Relaxed structures: ScTiN2

One point defect at a time was put into ScTiN2: N vacancy (next to 2 Sc and 4 Ti); N vacancy (next to 4 Sc and 2 Ti); Ti vacancy. The perfect cell has 32 atoms. Its lattice was held, and the atoms relaxed.

A neutral N vacancy (next to 2 Sc and 4 Ti) in ScTiN2 (Pmmn), 32-atom cell, relaxed in PBE (VASP):
{"group": "Fmm2", "cell": {"a": 8.764, "b": 12.32, "c": 12.397}, "sites": [["N", "4a", 0, 0, 0.0093], ["N", "4a", 0, 0, 0.504], ["N", "4a", 0, 0, 0.7467], ["N", "8c", 0, 0.2484, 0.2454], ["N", "8c", 0, 0.2496, 0.005], ["N", "16e", 0.2479, 0.1246, 0.1301], ["N", "16e", 0.2492, 0.1239, 0.3684], ["Sc", "8b", 0.25, 0.25, 0.0017], ["Sc", "8c", 0, 0.1256, 0.8738], ["Sc", "8c", 0, 0.1279, 0.3774], ["Sc", "8d", 0.2497, 0, 0.0016], ["Ti", "8b", 0.25, 0.25, 0.2483], ["Ti", "8c", 0, 0.1246, 0.6271], ["Ti", "8c", 0, 0.1312, 0.1221], ["Ti", "8d", 0.2335, 0, 0.748]]}

A neutral N vacancy (next to 4 Sc and 2 Ti) in ScTiN2 (Pmmn), 32-atom cell, relaxed in PBE (VASP):
{"group": "Fmm2", "cell": {"a": 8.764, "b": 12.32, "c": 12.397}, "sites": [["N", "4a", 0, 0, 0.2434], ["N", "4a", 0, 0, 0.5055], ["N", "4a", 0, 0, 0.7461], ["N", "8c", 0, 0.248, 0.0057], ["N", "8c", 0, 0.25, 0.2463], ["N", "16e", 0.2486, 0.1246, 0.1289], ["N", "16e", 0.2495, 0.1239, 0.87], ["Sc", "8b", 0.25, 0.25, 0.0009], ["Sc", "8c", 0, 0.1247, 0.3741], ["Sc", "8c", 0, 0.1291, 0.8685], ["Sc", "8d", 0.2449, 0, 0.501], ["Ti", "8b", 0.25, 0.25, 0.2473], ["Ti", "8c", 0, 0.1248, 0.6272], ["Ti", "8c", 0, 0.1321, 0.1326], ["Ti", "8d", 0.2497, 0, 0.2481]]}

A neutral Ti vacancy in ScTiN2 (Pmmn), 32-atom cell, relaxed in PBE (VASP):
{"group": "Fmm2", "cell": {"a": 8.764, "b": 12.32, "c": 12.397}, "sites": [["N", "8b", 0.25, 0.25, 0.2575], ["N", "8b", 0.25, 0.25, 0.4953], ["N", "8c", 0, 0.1235, 0.6187], ["N", "8c", 0, 0.124, 0.3798], ["N", "8c", 0, 0.1308, 0.8771], ["N", "8c", 0, 0.1343, 0.1238], ["N", "8d", 0.2342, 0, 0.4917], ["N", "8d", 0.2499, 0, 0.7559], ["Sc", "4a", 0, 0, 0.2475], ["Sc", "4a", 0, 0, 0.7562], ["Sc", "8c", 0, 0.2495, 0.2511], ["Sc", "16e", 0.2475, 0.1235, 0.1217], ["Ti", "4a", 0, 0, 0.4979], ["Ti", "8c", 0, 0.2433, 0.0004], ["Ti", "16e", 0.2444, 0.1233, 0.8777]]}
